Monoclinic GeSnSTe from first principles

GeSnSTe was built from PbSnSTe (C2/m; itself made from Pb2STe by substitution) by replacing Pb by Ge.

Structure relaxed by PBE in the program VASP. Relaxed separately: the machine-learned potential MACE-MPA-0.

Computing times, on virtual CPUs of a shared server
Method | k-points | One run
PBE (VASP) | 9×9×5 | 3.4 min on 6 CPUs
MACE-MPA-0 | n/a | under 1 s on 1 CPU
One run is the wall time to compute the 8-atom cell from scratch, at fixed geometry with those k-points, plus any analysis of its bands, orbitals and charges, which differs between methods.

A machine-learned potential finds that this structure, once disturbed, distorts and gains at least 15 meV per atom. The formation energy's elemental references include the S8 molecule.

Property | PBE | MACE-MPA-0
Formation energy (eV/atom) | −0.210 | −0.235
Volume per atom (Å³) | 26.24 | 26.34
Bulk modulus (GPa) | n/a | 37

It has no band gap in PBE.

At 0 K, MACE-MPA-0 finds it unstable, with imaginary vibration at the zone centre (down to 75i cm⁻¹).

{"space_group": "C2/m (No. 12)", "abc_angstrom": [13.627, 4.19, 7.48], "angles": [90, 100.58, 90], "sites": [["S", "4i", 0.251, 0, 0.2928], ["Sn", "4i", 0.8608, 0, 0.1299], ["Te", "2b", 0, 0.5, 0], ["Te", "2c", 0, 0, 0.5], ["Ge", "4i", 0.3592, 0, 0.6074]]}

Sn has 3 S at 2.96 to 3.25 and 3 Te at 3.06 to 3.10 Å; Ge has 3 S at 2.54 to 2.76 and 3 Te at 3.05 to 3.20 Å.